Relaxed structures: W7Ag

Films of W7Ag with (100) faces were cut to different thicknesses. Each has the bulk's composition, and bare surfaces. The in-plane lattice was held at the bulk's, and all atoms relaxed.

W7Ag (Cmmm), relaxed in PBEsol:
{"group": "Cmmm", "cell": {"a": 3.159, "b": 4.427, "c": 18.073}, "sites": [["Ag", "2d", 0, 0, 0.5], ["W", "2a", 0, 0, 0], ["W", "4k", 0, 0, 0.2474], ["W", "4l", 0, 0.5, 0.1238], ["W", "4l", 0, 0.5, 0.3692]]}

The (100) surface of W7Ag (Cmmm), 4.7 Å film, relaxed in r2SCAN:
24
Lattice="18.1851 0 0 0 4.4494 0 0 0 16.159" pbc="T T F"
Ag 9.093 2.225 6.112
W 1.913 0 6.524
W 16.272 0 6.524
W 0 2.225 6.51
W 6.455 0 6.823
W 11.731 0 6.823
W 4.851 2.225 6.828
W 13.334 2.225 6.828
W 0 0 8.079
W 4.139 0 8.079
Ag 9.093 0 8.079
W 14.046 0 8.079
W 2.14 2.225 8.079
W 7.156 2.225 8.079
W 11.029 2.225 8.079
W 16.045 2.225 8.079
W 6.455 0 9.336
W 11.731 0 9.336
W 4.851 2.225 9.331
W 13.334 2.225 9.331
W 1.913 0 9.635
W 16.272 0 9.635
W 0 2.225 9.649
Ag 9.093 2.225 10.047

The (100) surface of W7Ag (Cmmm), 4.7 Å film, relaxed in PBEsol:
24
Lattice="18.0727 0 0 0 4.4274 0 0 0 16.159" pbc="T T F"
Ag 9.036 2.214 6.123
W 1.921 0 6.534
W 16.152 0 6.534
W 0 2.214 6.523
W 6.433 0 6.815
W 11.639 0 6.815
W 4.832 2.214 6.819
W 13.241 2.214 6.819
W 0 0 8.079
W 4.129 0 8.079
Ag 9.036 0 8.079
W 13.944 0 8.079
W 2.147 2.214 8.079
W 7.128 2.214 8.079
W 10.945 2.214 8.079
W 15.925 2.214 8.079
W 6.433 0 9.344
W 11.639 0 9.344
W 4.832 2.214 9.34
W 13.241 2.214 9.34
W 1.921 0 9.625
W 16.152 0 9.625
W 0 2.214 9.636
Ag 9.036 2.214 10.036

The (100) surface of W7Ag (Cmmm), 6.3 Å film, relaxed in r2SCAN:
32
Lattice="18.1851 0 0 0 4.4494 0 0 0 17.7385" pbc="T T F"
Ag 9.093 2.225 6.303
W 6.482 0 6.602
W 11.703 0 6.602
W 4.812 2.225 6.614
W 13.374 2.225 6.614
W 2.312 0 6.658
W 15.873 0 6.658
W 0 2.225 6.697
Ag 9.093 0 7.911
W 0 0 7.99
W 2.239 2.225 7.976
W 15.946 2.225 7.976
W 4.482 0 8.068
W 13.703 0 8.068
W 6.818 2.225 8.059
W 11.367 2.225 8.059
W 6.818 0 9.679
W 11.367 0 9.679
W 0 2.225 9.748
W 4.482 2.225 9.67
W 13.703 2.225 9.67
W 2.239 0 9.762
W 15.946 0 9.762
Ag 9.093 2.225 9.827
W 0 0 11.041
W 4.812 0 11.124
W 13.374 0 11.124
W 2.312 2.225 11.081
W 6.482 2.225 11.136
W 11.703 2.225 11.136
W 15.873 2.225 11.081
Ag 9.093 0 11.436

The (100) surface of W7Ag (Cmmm), 6.3 Å film, relaxed in PBEsol:
32
Lattice="18.0727 0 0 0 4.4274 0 0 0 17.7385" pbc="T T F"
Ag 9.036 2.214 6.311
W 6.461 0 6.61
W 11.612 0 6.61
W 4.779 2.214 6.619
W 13.293 2.214 6.619
W 2.31 0 6.662
W 15.763 0 6.662
W 0 2.214 6.704
Ag 9.036 0 7.911
W 0 0 7.999
W 2.233 2.214 7.985
W 15.84 2.214 7.985
W 4.463 0 8.075
W 13.609 0 8.075
W 6.803 2.214 8.059
W 11.27 2.214 8.059
W 6.803 0 9.68
W 11.27 0 9.68
W 0 2.214 9.739
W 4.463 2.214 9.663
W 13.609 2.214 9.663
W 2.233 0 9.753
W 15.84 0 9.753
Ag 9.036 2.214 9.828
W 0 0 11.035
W 4.779 0 11.119
W 13.293 0 11.119
W 2.31 2.214 11.076
W 6.461 2.214 11.128
W 11.612 2.214 11.128
W 15.763 2.214 11.076
Ag 9.036 0 11.427

The (100) surface of W7Ag (Cmmm), 7.9 Å film, relaxed in r2SCAN:
40
Lattice="18.1851 0 0 0 4.4494 0 0 0 19.318" pbc="T T F"
Ag 9.093 2.225 6.367
W 1.947 0 6.566
W 16.238 0 6.566
W 0 2.225 6.558
W 4.755 2.225 6.632
W 13.43 2.225 6.632
W 6.449 0 6.657
W 11.736 0 6.657
Ag 9.093 0 7.974
W 2.23 2.225 8.03
W 15.955 2.225 8.03
W 0 0 8.117
W 4.394 0 8.059
W 13.791 0 8.059
W 6.772 2.225 8.078
W 11.413 2.225 8.078
W 2.213 0 9.659
W 6.589 0 9.659
W 11.596 0 9.659
W 15.972 0 9.659
W 0 2.225 9.659
W 4.487 2.225 9.659
Ag 9.093 2.225 9.659
W 13.698 2.225 9.659
W 0 0 11.201
W 6.772 2.225 11.24
W 11.413 2.225 11.24
W 4.394 0 11.259
Ag 9.093 0 11.344
W 13.791 0 11.259
W 2.23 2.225 11.288
W 15.955 2.225 11.288
W 6.449 0 12.661
W 11.736 0 12.661
W 4.755 2.225 12.686
W 13.43 2.225 12.686
W 1.947 0 12.752
W 16.238 0 12.752
W 0 2.225 12.76
Ag 9.093 2.225 12.951

The (100) surface of W7Ag (Cmmm), 7.9 Å film, relaxed in PBEsol:
40
Lattice="18.0727 0 0 0 4.4274 0 0 0 19.318" pbc="T T F"
Ag 9.036 2.214 6.379
W 2.034 0 6.611
W 16.039 0 6.611
W 0 2.214 6.595
W 4.746 2.214 6.642
W 13.327 2.214 6.642
W 6.432 0 6.667
W 11.641 0 6.667
Ag 9.036 0 7.984
W 2.23 2.214 8.043
W 15.843 2.214 8.043
W 0 0 8.1
W 4.371 0 8.063
W 13.702 0 8.063
W 6.764 2.214 8.081
W 11.309 2.214 8.081
W 2.194 0 9.659
W 6.562 0 9.659
W 11.51 0 9.659
W 15.878 0 9.659
W 0 2.214 9.659
W 4.48 2.214 9.659
Ag 9.036 2.214 9.659
W 13.592 2.214 9.659
W 0 0 11.218
W 6.764 2.214 11.237
W 11.309 2.214 11.237
W 4.371 0 11.255
Ag 9.036 0 11.334
W 13.702 0 11.255
W 2.23 2.214 11.275
W 15.843 2.214 11.275
W 2.034 0 12.707
W 6.432 0 12.651
W 11.641 0 12.651
W 16.039 0 12.707
W 0 2.214 12.723
W 4.746 2.214 12.676
W 13.327 2.214 12.676
Ag 9.036 2.214 12.939
